Relaxed structures: BaSr2P2O8

Biaxial strain was applied to BaSr2P2O8 in the (0001) plane. Positive strain is tensile. Indices refer to the conventional cell of the ordered crystal (R-3m). The atoms and the rest of the lattice relaxed, so that the only stress is the imposed one.

BaSr2P2O8 (R-3m), +1.5% biaxial strain in the (0001) plane, relaxed in PBE (VASP):
{"group": "R-3m", "cell": {"a": 5.602, "c": 20.315}, "sites": [["Ba", "3a", 0, 0, 0], ["O", "6c", 0, 0, 0.3332], ["O", "18h", 0.0295, 0.5148, 0.2309], ["P", "6c", 0, 0, 0.4097], ["Sr", "6c", 0, 0, 0.2091]]}

BaSr2P2O8 (R-3m), +3% biaxial strain in the (0001) plane, relaxed in PBE (VASP):
{"group": "R-3m", "cell": {"a": 5.685, "c": 20.145}, "sites": [["Ba", "3a", 0, 0, 0], ["O", "6c", 0, 0, 0.3321], ["O", "18h", 0.0329, 0.5165, 0.2314], ["P", "6c", 0, 0, 0.4093], ["Sr", "6c", 0, 0, 0.2089]]}

BaSr2P2O8 (R-3m), +4.5% biaxial strain in the (0001) plane, relaxed in PBE (VASP):
{"group": "R-3m", "cell": {"a": 5.768, "c": 19.991}, "sites": [["Ba", "3a", 0, 0, 0], ["O", "6c", 0, 0, 0.3311], ["O", "18h", 0.0363, 0.5181, 0.2318], ["P", "6c", 0, 0, 0.4089], ["Sr", "6c", 0, 0, 0.2087]]}

BaSr2P2O8 (R-3m), +4.5% biaxial strain in the (0001) plane, other dimensions held, relaxed in PBE (VASP):
{"group": "R-3m", "cell": {"a": 5.768, "c": 20.503}, "sites": [["Ba", "3a", 0, 0, 0], ["O", "6c", 0, 0, 0.3325], ["O", "18h", 0.0363, 0.5181, 0.2327], ["P", "6c", 0, 0, 0.4086], ["Sr", "6c", 0, 0, 0.2116]]}
